Relaxed structures: MgHg3Zn4S8

A uniaxial stress strained MgHg3Zn4S8 along [100]. Positive strain is tensile. Indices refer to the conventional cell of the ordered crystal (Pm). The atoms and the rest of the lattice relaxed, so that the only stress is the imposed one.

MgHg3Zn4S8 (Pm), +0.75% uniaxial strain along [100], relaxed in PBEsol (VASP):
{"group": "Pm", "cell": {"a": 6.891, "b": 3.92, "c": 12.975, "beta": 90.3}, "sites": [["Hg", "1a", 0.0067, 0, 0.4904], ["Hg", "1a", 0.9928, 0, 0.0011], ["Hg", "1b", 0.4985, 0.5, 0.4946], ["Mg", "1b", 0.8291, 0.5, 0.7549], ["S", "1a", 0.0116, 0, 0.8079], ["S", "1a", 0.3336, 0, 0.5794], ["S", "1a", 0.6467, 0, 0.0637], ["S", "1a", 0.9991, 0, 0.2964], ["S", "1b", 0.1869, 0.5, 0.0692], ["S", "1b", 0.4923, 0.5, 0.821], ["S", "1b", 0.5007, 0.5, 0.3008], ["S", "1b", 0.8338, 0.5, 0.5685], ["Zn", "1a", 0.3366, 0, 0.7595], ["Zn", "1a", 0.664, 0, 0.2444], ["Zn", "1b", 0.1709, 0.5, 0.2468], ["Zn", "1b", 0.4968, 0.5, 0.0013]]}

MgHg3Zn4S8 (Pm), +1.5% uniaxial strain along [100], relaxed in PBEsol (VASP):
{"group": "Pm", "cell": {"a": 6.942, "b": 3.907, "c": 12.953, "beta": 90.27}, "sites": [["Hg", "1a", 0.0062, 0, 0.4908], ["Hg", "1a", 0.9936, 0, 0.0015], ["Hg", "1b", 0.4984, 0.5, 0.4948], ["Mg", "1b", 0.8287, 0.5, 0.7553], ["S", "1a", 0.0124, 0, 0.8078], ["S", "1a", 0.3311, 0, 0.5791], ["S", "1a", 0.649, 0, 0.0634], ["S", "1a", 0.9984, 0, 0.2963], ["S", "1b", 0.1892, 0.5, 0.069], ["S", "1b", 0.4927, 0.5, 0.8207], ["S", "1b", 0.5, 0.5, 0.3006], ["S", "1b", 0.8313, 0.5, 0.5685], ["Zn", "1a", 0.3359, 0, 0.7594], ["Zn", "1a", 0.6642, 0, 0.2445], ["Zn", "1b", 0.1712, 0.5, 0.247], ["Zn", "1b", 0.4975, 0.5, 0.0013]]}

MgHg3Zn4S8 (Pm), +2.25% uniaxial strain along [100], relaxed in PBEsol (VASP):
{"group": "Pm", "cell": {"a": 6.994, "b": 3.895, "c": 12.93, "beta": 90.24}, "sites": [["Hg", "1a", 0.0057, 0, 0.4912], ["Hg", "1a", 0.9946, 0, 0.0019], ["Hg", "1b", 0.4984, 0.5, 0.4951], ["Mg", "1b", 0.8278, 0.5, 0.7556], ["S", "1a", 0.0127, 0, 0.8077], ["S", "1a", 0.3288, 0, 0.5787], ["S", "1a", 0.6514, 0, 0.063], ["S", "1a", 0.998, 0, 0.2962], ["S", "1b", 0.1917, 0.5, 0.0689], ["S", "1b", 0.4926, 0.5, 0.8203], ["S", "1b", 0.4997, 0.5, 0.3005], ["S", "1b", 0.8289, 0.5, 0.5685], ["Zn", "1a", 0.3346, 0, 0.7594], ["Zn", "1a", 0.6648, 0, 0.2446], ["Zn", "1b", 0.1718, 0.5, 0.2471], ["Zn", "1b", 0.4986, 0.5, 0.0013]]}

MgHg3Zn4S8 (Pm), +2.25% uniaxial strain along [100], other dimensions held, relaxed in PBEsol (VASP):
{"group": "Pm", "cell": {"a": 6.994, "b": 3.933, "c": 12.996, "beta": 90.33}, "sites": [["Hg", "1a", 0.0056, 0, 0.4912], ["Hg", "1a", 0.994, 0, 0.002], ["Hg", "1b", 0.4984, 0.5, 0.4956], ["Mg", "1b", 0.8289, 0.5, 0.7553], ["S", "1a", 0.0122, 0, 0.808], ["S", "1a", 0.3308, 0, 0.5786], ["S", "1a", 0.6494, 0, 0.0631], ["S", "1a", 0.9989, 0, 0.2963], ["S", "1b", 0.1895, 0.5, 0.0688], ["S", "1b", 0.4923, 0.5, 0.8203], ["S", "1b", 0.5004, 0.5, 0.3008], ["S", "1b", 0.8313, 0.5, 0.5681], ["Zn", "1a", 0.335, 0, 0.7593], ["Zn", "1a", 0.6642, 0, 0.2445], ["Zn", "1b", 0.1717, 0.5, 0.2469], ["Zn", "1b", 0.4973, 0.5, 0.0013]]}
